Relaxed structures: WMo3VC5

A uniaxial stress strained WMo3VC5 along [001]. Positive strain is tensile. Indices refer to the conventional cell of the ordered crystal (Amm2). The atoms and the rest of the lattice relaxed, so that the only stress is the imposed one.

WMo3VC5 (Amm2), -2% uniaxial strain along [001], relaxed in r2SCAN (VASP):
{"group": "Amm2", "cell": {"a": 2.81, "b": 2.922, "c": 24.539}, "sites": [["C", "2b", 0.5, 0, 0.0644], ["C", "2b", 0.5, 0, 0.267], ["C", "2b", 0.5, 0, 0.4688], ["C", "2b", 0.5, 0, 0.666], ["C", "2b", 0.5, 0, 0.8683], ["Mo", "2a", 0, 0, 0.4022], ["Mo", "2a", 0, 0, 0.5972], ["Mo", "2a", 0, 0, 0.8008], ["V", "2a", 0, 0, 0.9993], ["W", "2a", 0, 0, 0.1993]]}

WMo3VC5 (Amm2), -2% uniaxial strain along [001], relaxed in PBEsol (GPAW):
{"group": "Amm2", "cell": {"a": 2.798, "b": 2.898, "c": 24.332}, "sites": [["C", "2b", 0.5, 0, 0.0645], ["C", "2b", 0.5, 0, 0.2671], ["C", "2b", 0.5, 0, 0.4689], ["C", "2b", 0.5, 0, 0.6658], ["C", "2b", 0.5, 0, 0.8684], ["Mo", "2a", 0, 0, 0.4022], ["Mo", "2a", 0, 0, 0.5971], ["Mo", "2a", 0, 0, 0.8009], ["V", "2a", 0, 0, 0.9992], ["W", "2a", 0, 0, 0.1993]]}

WMo3VC5 (Amm2), -1% uniaxial strain along [001], relaxed in r2SCAN (VASP):
{"group": "Amm2", "cell": {"a": 2.806, "b": 2.912, "c": 24.789}, "sites": [["C", "2b", 0.5, 0, 0.0643], ["C", "2b", 0.5, 0, 0.2668], ["C", "2b", 0.5, 0, 0.4686], ["C", "2b", 0.5, 0, 0.666], ["C", "2b", 0.5, 0, 0.8681], ["Mo", "2a", 0, 0, 0.4022], ["Mo", "2a", 0, 0, 0.5975], ["Mo", "2a", 0, 0, 0.8008], ["V", "2a", 0, 0, 0.9995], ["W", "2a", 0, 0, 0.1995]]}

WMo3VC5 (Amm2), -1% uniaxial strain along [001], relaxed in PBEsol (GPAW):
{"group": "Amm2", "cell": {"a": 2.795, "b": 2.887, "c": 24.58}, "sites": [["C", "2b", 0.5, 0, 0.0644], ["C", "2b", 0.5, 0, 0.267], ["C", "2b", 0.5, 0, 0.4686], ["C", "2b", 0.5, 0, 0.6659], ["C", "2b", 0.5, 0, 0.8682], ["Mo", "2a", 0, 0, 0.4021], ["Mo", "2a", 0, 0, 0.5974], ["Mo", "2a", 0, 0, 0.8009], ["V", "2a", 0, 0, 0.9994], ["W", "2a", 0, 0, 0.1995]]}

WMo3VC5 (Amm2), +1% uniaxial strain along [001], relaxed in r2SCAN (VASP):
{"group": "Amm2", "cell": {"a": 2.799, "b": 2.892, "c": 25.29}, "sites": [["C", "2b", 0.5, 0, 0.064], ["C", "2b", 0.5, 0, 0.2666], ["C", "2b", 0.5, 0, 0.4682], ["C", "2b", 0.5, 0, 0.6661], ["C", "2b", 0.5, 0, 0.8678], ["Mo", "2a", 0, 0, 0.4021], ["Mo", "2a", 0, 0, 0.5981], ["Mo", "2a", 0, 0, 0.8009], ["V", "2a", 0, 0, 0.9996], ["W", "2a", 0, 0, 0.1999]]}

WMo3VC5 (Amm2), +1% uniaxial strain along [001], relaxed in PBEsol (GPAW):
{"group": "Amm2", "cell": {"a": 2.787, "b": 2.869, "c": 25.077}, "sites": [["C", "2b", 0.5, 0, 0.0642], ["C", "2b", 0.5, 0, 0.2668], ["C", "2b", 0.5, 0, 0.4681], ["C", "2b", 0.5, 0, 0.6659], ["C", "2b", 0.5, 0, 0.8678], ["Mo", "2a", 0, 0, 0.4021], ["Mo", "2a", 0, 0, 0.598], ["Mo", "2a", 0, 0, 0.801], ["V", "2a", 0, 0, 0.9996], ["W", "2a", 0, 0, 0.1998]]}

WMo3VC5 (Amm2), +2% uniaxial strain along [001], relaxed in r2SCAN (VASP):
{"group": "Amm2", "cell": {"a": 2.795, "b": 2.884, "c": 25.54}, "sites": [["C", "2b", 0.5, 0, 0.064], ["C", "2b", 0.5, 0, 0.2666], ["C", "2b", 0.5, 0, 0.4681], ["C", "2b", 0.5, 0, 0.6662], ["C", "2b", 0.5, 0, 0.8677], ["Mo", "2a", 0, 0, 0.4021], ["Mo", "2a", 0, 0, 0.5983], ["Mo", "2a", 0, 0, 0.8009], ["V", "2a", 0, 0, 0.9997], ["W", "2a", 0, 0, 0.2]]}

WMo3VC5 (Amm2), +2% uniaxial strain along [001], relaxed in PBEsol (GPAW):
{"group": "Amm2", "cell": {"a": 2.783, "b": 2.861, "c": 25.325}, "sites": [["C", "2b", 0.5, 0, 0.0641], ["C", "2b", 0.5, 0, 0.2667], ["C", "2b", 0.5, 0, 0.4679], ["C", "2b", 0.5, 0, 0.666], ["C", "2b", 0.5, 0, 0.8677], ["Mo", "2a", 0, 0, 0.4021], ["Mo", "2a", 0, 0, 0.5983], ["Mo", "2a", 0, 0, 0.801], ["V", "2a", 0, 0, 0.9996], ["W", "2a", 0, 0, 0.2]]}

WMo3VC5 (Amm2), +2% uniaxial strain along [001], other dimensions held, relaxed in r2SCAN (VASP):
{"group": "Amm2", "cell": {"a": 2.803, "b": 2.901, "c": 25.54}, "sites": [["C", "2b", 0.5, 0, 0.0641], ["C", "2b", 0.5, 0, 0.2666], ["C", "2b", 0.5, 0, 0.468], ["C", "2b", 0.5, 0, 0.6662], ["C", "2b", 0.5, 0, 0.8677], ["Mo", "2a", 0, 0, 0.402], ["Mo", "2a", 0, 0, 0.5983], ["Mo", "2a", 0, 0, 0.8008], ["V", "2a", 0, 0, 0.9996], ["W", "2a", 0, 0, 0.2]]}

WMo3VC5 (Amm2), +2% uniaxial strain along [001], other dimensions held, relaxed in PBEsol (GPAW):
{"group": "Amm2", "cell": {"a": 2.791, "b": 2.878, "c": 25.325}, "sites": [["C", "2b", 0.5, 0, 0.0643], ["C", "2b", 0.5, 0, 0.2667], ["C", "2b", 0.5, 0, 0.4679], ["C", "2b", 0.5, 0, 0.666], ["C", "2b", 0.5, 0, 0.8677], ["Mo", "2a", 0, 0, 0.402], ["Mo", "2a", 0, 0, 0.5983], ["Mo", "2a", 0, 0, 0.8009], ["V", "2a", 0, 0, 0.9996], ["W", "2a", 0, 0, 0.1999]]}
